Relaxed structures: Au2GePSb

In Au2GePSb, every Ge atom was replaced by Si, Sn or Pb. Each began in the structure of Au2GePSb, and the atoms and the lattice relaxed within its symmetry.

Au2PbPSb (Amm2), unstable to distortion according to a learned potential, relaxed in PBEsol:
{"group": "Amm2", "cell": {"a": 11.932, "b": 3.519, "c": 12.001}, "sites": [["Au", "2a", 0, 0, 0.7754], ["Au", "2b", 0.5, 0, 0.2386], ["Au", "4c", 0.2293, 0, 0.9906], ["P", "4c", 0.1898, 0, 0.803], ["Pb", "2a", 0, 0, 0.5276], ["Pb", "2b", 0.5, 0, 0.4793], ["Sb", "4c", 0.2898, 0, 0.196]]}

Au2PbPSb (Amm2), held on the lattice of Au2GePSb, relaxed in PBEsol:
{"group": "Amm2", "cell": {"a": 10.383, "b": 3.578, "c": 11.862}, "sites": [["Au", "2a", 0, 0, 0.756], ["Au", "2b", 0.5, 0, 0.3213], ["Au", "4c", 0.2275, 0, 0.9745], ["P", "4c", 0.2115, 0, 0.7842], ["Pb", "2a", 0, 0, 0.5147], ["Pb", "2b", 0.5, 0, 0.5401], ["Sb", "4c", 0.3119, 0, 0.1752]]}
